Relaxed structures: CoAgAl

A uniaxial stress strained CoAgAl along [001]. Positive strain is tensile. The atoms and the rest of the lattice relaxed, so that the only stress is the imposed one.

CoAgAl (I4mm), -1.6% uniaxial strain along [001], relaxed in PBE (Quantum ESPRESSO):
{"group": "I4mm", "cell": {"a": 2.94, "c": 9.675}, "sites": [["Ag", "2a", 0, 0, 0.001], ["Al", "2a", 0, 0, 0.3112], ["Co", "2a", 0, 0, 0.6877]]}

CoAgAl (I4mm), -0.8% uniaxial strain along [001], relaxed in PBE (Quantum ESPRESSO):
{"group": "I4mm", "cell": {"a": 2.931, "c": 9.754}, "sites": [["Ag", "2a", 0, 0, 0.0012], ["Al", "2a", 0, 0, 0.3112], ["Co", "2a", 0, 0, 0.6876]]}

CoAgAl (I4mm), +0.8% uniaxial strain along [001], relaxed in PBE (Quantum ESPRESSO):
{"group": "I4mm", "cell": {"a": 2.913, "c": 9.911}, "sites": [["Ag", "2a", 0, 0, 0.0017], ["Al", "2a", 0, 0, 0.311], ["Co", "2a", 0, 0, 0.6873]]}

CoAgAl (I4mm), +1.6% uniaxial strain along [001], relaxed in PBE (Quantum ESPRESSO):
{"group": "I4mm", "cell": {"a": 2.905, "c": 9.99}, "sites": [["Ag", "2a", 0, 0, 0.0019], ["Al", "2a", 0, 0, 0.3109], ["Co", "2a", 0, 0, 0.6872]]}

CoAgAl (I4mm), +1.6% uniaxial strain along [001], other dimensions held, relaxed in PBE (Quantum ESPRESSO):
{"group": "I4mm", "cell": {"a": 2.922, "c": 9.99}, "sites": [["Ag", "2a", 0, 0, 0.0019], ["Al", "2a", 0, 0, 0.3105], ["Co", "2a", 0, 0, 0.6876]]}
